Relaxed structures: Ca2N

Films of Ca2N with (11-20) faces were cut to different thicknesses. Each has the bulk's composition, and bare surfaces. The in-plane lattice was held at the bulk's, and all atoms relaxed.

Ca2N (R-3m), relaxed in PBE (SIESTA):
{"group": "R-3m", "cell": {"a": 3.598, "c": 19.029}, "sites": [["Ca", "6c", 0, 0, 0.2671], ["N", "3a", 0, 0, 0]]}

The (11-20) surface of Ca2N (R-3m), 3.6 Å film, relaxed in PBE (SIESTA):
6
Lattice="6.6695 -0.0214 0 -1.922 5.9282 0 0 0 14.7812" pbc="T T F"
Ca 0.725 1.851 6.473
Ca 4.022 4.056 6.473
N 0 0 7.418
N -0.961 2.964 7.363
Ca 4.983 1.092 8.308
Ca -0.236 4.815 8.308

The (11-20) surface of Ca2N (R-3m), 5.3 Å film, relaxed in PBE (SIESTA):
9
Lattice="6.6695 -0.0214 0 -1.922 5.9282 0 0 0 16.5625" pbc="T T F"
Ca 0.746 1.593 6.543
Ca 4.001 4.314 6.543
N -0.961 2.964 6.707
N 0 0 8.281
Ca 4.76 1.519 8.281
Ca -0.013 4.388 8.281
N -0.961 2.964 9.856
Ca 0.746 1.593 10.019
Ca 4.001 4.314 10.019

The (11-20) surface of Ca2N (R-3m), 7.1 Å film, relaxed in PBE (SIESTA):
12
Lattice="6.6695 -0.0214 0 -1.922 5.9282 0 0 0 18.3437" pbc="T T F"
Ca 0.731 1.62 6.497
Ca 4.016 4.287 6.497
N -0.961 2.964 6.866
N 0 0 8.04
Ca 4.806 1.494 8.345
Ca -0.058 4.412 8.345
Ca 0.903 1.448 9.999
Ca 3.845 4.458 9.999
N -0.961 2.964 10.304
N 0 0 11.477
Ca 4.977 1.323 11.847
Ca -0.23 4.584 11.847

The (11-20) surface of Ca2N (R-3m), 8.9 Å film, relaxed in PBE (SIESTA):
15
Lattice="6.6695 -0.0214 0 -1.922 5.9282 0 0 0 20.1249" pbc="T T F"
Ca 0.754 1.598 6.529
Ca 3.993 4.308 6.529
N -0.961 2.964 6.726
N 0 0 8.163
Ca 4.786 1.54 8.279
Ca -0.039 4.367 8.279
Ca 0.852 1.411 10.062
N -0.961 2.964 10.062
Ca 3.895 4.495 10.062
Ca 4.786 1.54 11.846
Ca -0.039 4.367 11.846
N 0 0 11.962
N -0.961 2.964 13.398
Ca 0.754 1.598 13.596
Ca 3.993 4.308 13.596
